Computed properties of PbSiGe2 (P1)

This crystal was derived from SnSiGe2 (Cm; itself made from SiGe by substitution) by replacing Sn by Pb, then rearranging the Si and Pb atoms into a pattern of space group P1.

Method
We optimised the atoms and lattice with plane-wave r2SCAN in our DFT code. We then ran revTPSS (VASP) on the result. For comparison we relaxed it with PBE (our DFT code) and the machine-learned potential PET-OMat-S.

Computing times, on virtual CPUs of a shared Intel Xeon (Granite Rapids) server
Method | k-points | One run
r2SCAN (our DFT code) | 5×5×4 | 3.9 min on 8 CPUs
r2SCAN (VASP) | 5×5×4 | not given
PBE (our DFT code) | 5×5×4 | 3.9 min on 4 CPUs
revTPSS (VASP) | 5×5×4 | not given
PET-OMat-S | n/a | under 1 s on 1 CPU
One run is the wall time to compute the 16-atom cell from scratch, at fixed geometry with those k-points, plus any analysis of its bands, orbitals and charges, which differs between methods.

The density of states is a broadened average over interpolated bands, and can be 20% or more from the value at the Fermi level itself.

Properties
Method | Formation energy (eV/atom) | Volume per atom (Å³) | Bulk modulus (GPa) | Density of states within 0.4 eV of E_F (states/eV per atom)
r2SCAN | 0.196 | 26.02 | n/a | 0.09
PBE | 0.213 | 27.13 | n/a | 0.15
PET-OMat-S | 0.212 | 27.12 | 48 | n/a
revTPSS | n/a | n/a | n/a | 0.13

It has no band gap in r2SCAN.

Stability
At 0 K, PET-OMat-S finds no imaginary vibration at the zone centre. In r2SCAN another ordering, of space group P1, lies 20 meV/atom lower.

Structure
The crystal is triclinic (P1). Its primitive cell in POSCAR format:
PbSiGe2
1.0
6.9385 2.1005 -0.0162
-0.0053 8.4202 -0.0024
-1.2754 -4.2112 7.1298
Si Pb Ge
4 4 8
Direct
0.0003 0.0007 0.9988
0.4932 0.76 0.2525
0.0017 0.9998 0.5019
0.5071 0.2395 0.748
0.9995 0.5011 0.9999
0.5061 0.2413 0.247
0.9986 0.5007 0.5013
0.4966 0.7579 0.755
0.1454 0.2816 0.6783
0.1082 0.8405 0.6973
0.129 0.8367 0.2006
0.1185 0.2873 0.1726
0.6506 0.0697 0.931
0.5997 0.5541 0.9439
0.6419 0.0509 0.4508
0.6038 0.5782 0.4211